Crystal record: SrZn4Pd (P-6m2)

This crystal was built from SrPt5 (P6/mmm) by replacing Pt by Zn, then replacing 20% of the Zn by Pd in an ordered pattern.

r2SCAN: meta-GGA DFT (our DFT code), gave the structure
HSE06: hybrid DFT (our DFT code), relaxed for itself
PBEsol: plane-wave DFT (our DFT code), relaxed for itself
SevenNet-l3i5: machine-learned potential, relaxed for itself

Computing times, on virtual CPUs of a shared AMD EPYC server
Method | k-points | One run
r2SCAN (our DFT code) | 8×8×9 | 53 s on 1 CPU
r2SCAN (VASP) | 8×8×9 | not given
PBEsol (our DFT code) | 8×8×9 | 31 s on 1 CPU
r2SCAN+SOC (our DFT code) | 8×8×9 | 84 s on 1 CPU
HSE06 (our DFT code) | 7×7×7 | 58 s on 4 CPUs
SevenNet-l3i5 | n/a | under 1 s on 1 CPU
One run is the wall time to compute the 6-atom cell from scratch, at fixed geometry with those k-points, plus any analysis of its bands, orbitals and charges, which differs between methods.

HSE06 tends to make a metal's bands too wide and its moments too large, so a GGA is often nearer to measurement. The density of states is a broadened average over interpolated bands, and can be 20% or more from the value at the Fermi level itself.

The crystal is hexagonal (P-6m2). Its primitive cell in extended XYZ format, in Å:
6
Lattice="2.73 0 4.7284 -5.4599 0 0 0 -4.2529 0" pbc="T T T"
Sr 0 0 0
Pd -2.73 0 1.576
Zn 0 0 3.152
Zn -4.086 -2.126 2.359
Zn -1.374 -2.126 2.359
Zn -2.73 -2.126 0.01

Property | r2SCAN | HSE06 | PBEsol | SevenNet-l3i5
Formation energy (eV/atom) | −0.374 | −0.396 | −0.351 | −0.412
Volume per atom (Å³) | 18.30 | 19.03 | 17.86 | 19.13
Bulk modulus (GPa) | n/a | 64 | 77 | 65
Density of states within 0.4 eV of E_F (states/eV per atom) | 0.47 | 0.41 | 0.49 | n/a
Shear modulus (GPa) | n/a | n/a | 29 | 19
Debye temperature from elasticity (K) | n/a | n/a | 259 | 212

It has no band gap in r2SCAN. It has none in HSE06 either. VdW-DF2 in the program VASP disagrees on the volume per atom, giving 21.21 Å³.

At 0 K, r2SCAN finds no imaginary vibration at the zone centre, though SevenNet-l3i5 finds a vibration that is very soft or unstable. Its r2SCAN energy of mixing from SrZn5 and SrPd5 in the P6/mmm structure is −114 meV/atom.